Crystal record: In2Ga2Bi3F3 (R3)

In2Ga2Bi3F3 was derived from In2Ga2P3F3 (R3; itself made from In2O3 by substitution) by replacing P by Bi.

The geometry is from LDA (420 eV cutoff) under symmetry constraints.

Computing times, on virtual CPUs of a shared Intel Xeon (Granite Rapids) server
Method | k-points | One run
LDA | 6×6×6 | 2.9 min on 1 CPU
r2SCAN | 6×6×6 | 2.8 min on 1 CPU
HSE06 | 4×4×4 | 2.1 min on 4 CPUs
One run is the wall time to compute the 10-atom cell from scratch, at fixed geometry with those k-points, plus any analysis of its bands, orbitals and charges, which differs between methods.

An atom moved by 1.3 Å as the cell relaxed, so its bonds may not be those that it was built with. A machine-learned potential finds that this structure, once disturbed, distorts and gains at least 47 meV per atom.

data_In2Ga2Bi3F3
_symmetry_space_group_name_H-M 'R3'
_symmetry_Int_Tables_number 146
_cell_length_a 6.594
_cell_length_b 6.594
_cell_length_c 17.897
_cell_angle_alpha 90
_cell_angle_beta 90
_cell_angle_gamma 120
loop_
_atom_site_label
_atom_site_fract_x
_atom_site_fract_y
_atom_site_fract_z
F1 0.0955 0.6333 0.2183
Bi1 0.1021 0.3191 0.0364
Ga1 0 0 0.4828
Ga2 0 0 0.8794
In1 0 0 0.2142
In2 0 0 0.6594

Property | LDA
Formation energy (eV/atom) | −0.915
Volume per atom (Å³) | 22.46

It has no band gap in LDA. The machine-learned potential PET-MAD-S 1.6 has no result, as it relaxes the crystal to another structure.